Relaxed structures: BaTaO3

In BaTaO3, every Ta atom was replaced by Ti or Zr. Each began in the structure of BaTaO3, and the atoms and the lattice relaxed within its symmetry.

BaTaO3 (Pm-3m), relaxed in BLYP (VASP):
{"group": "Pm-3m", "cell": {"a": 4.17}, "sites": [["Ba", "1a", 0, 0, 0], ["O", "3c", 0, 0.5, 0.5], ["Ta", "1b", 0.5, 0.5, 0.5]]}

BaTiO3 (Pm-3m), unstable to distortion according to a learned potential, relaxed in BLYP (VASP):
{"group": "Pm-3m", "cell": {"a": 4.068}, "sites": [["Ba", "1a", 0, 0, 0], ["O", "3c", 0, 0.5, 0.5], ["Ti", "1b", 0.5, 0.5, 0.5]]}

BaTiO3 (Pm-3m), held on the lattice of BaTaO3, relaxed in PBE (ABINIT):
{"group": "Pm-3m", "cell": {"a": 4.117}, "sites": [["Ba", "1a", 0, 0, 0], ["O", "3c", 0, 0.5, 0.5], ["Ti", "1b", 0.5, 0.5, 0.5]]}

BaTiO3 (Pm-3m), held on the lattice of BaTaO3, relaxed in BLYP (VASP):
{"group": "Pm-3m", "cell": {"a": 4.17}, "sites": [["Ba", "1a", 0, 0, 0], ["O", "3c", 0, 0.5, 0.5], ["Ti", "1b", 0.5, 0.5, 0.5]]}
